Cs4TlF5 (C2/m)

This crystal was modelled from Cs4RbF5 (C2/m; itself made from CsF by substitution) by replacing Rb by Tl.

Method
We optimised the atoms and lattice with plane-wave PBE in GPAW, keeping the symmetry. We then ran the hybrid HSE06@PBE (GPAW) on the result. For comparison we relaxed it with the machine-learned potential SevenNet-l3i5.

Computing times, on virtual CPUs of a shared server
Method | k-points | One run
PBE (GPAW) | 6×6×6 | 6.1 min on 8 CPUs
r2SCAN (GPAW) | 6×6×6 | 28 min on 8 CPUs
HSE06@PBE (GPAW) | 4×4×4 | 25 min on 8 CPUs
SevenNet-l3i5 | n/a | under 1 s on 1 CPU
One run is the wall time to compute the 10-atom cell from scratch, at fixed geometry with those k-points, plus any analysis of its bands, orbitals and charges, which differs between methods.

Spin-orbit coupling is left out of the properties listed below, though the crystal holds Tl.

Structure
The crystal is monoclinic (C2/m). Its primitive cell in fractional coordinates:
a, b, c = 4.262, 7.384, 9.547 Å; α, β, γ = 75.11°, 102.9°, 106.77°
F 0.3055 0.8989 0.712
F 0.0932 0.2791 0.9073
F 0.9068 0.7209 0.0927
F 0.6945 0.1011 0.288
F 0.5 0.5 0.5
Tl 0.5 0 0
Cs 0.0987 0.8036 0.3939
Cs 0.9013 0.1965 0.6061
Cs 0.7016 0.5994 0.8038
Cs 0.2984 0.4006 0.1962

Stability
At 0 K, local-orbital PBEsol in the program SIESTA finds no imaginary vibration at the zone centre, though SevenNet-l3i5 finds it unstable, with imaginary vibration at the zone centre (down to 50i cm⁻¹).

Properties
Property | Method and value
Band gap (eV) | PBE gives 4.41, HSE06@PBE gives 5.83
Formation energy (eV/atom) | PBE gives −2.434, SevenNet-l3i5 gives −2.494
Volume per atom (Å³) | PBE gives 27.44, SevenNet-l3i5 gives 27.47
Bulk modulus (GPa) | SevenNet-l3i5 gives 21
Shear modulus (GPa) | SevenNet-l3i5 gives 10
Debye temperature from elasticity (K) | SevenNet-l3i5 gives 158

In PBE the gap is indirect; the valence edge is mainly F p and Tl s. Local-orbital PBEsol in the program SIESTA disagrees on the volume per atom, giving 24.28 Å³.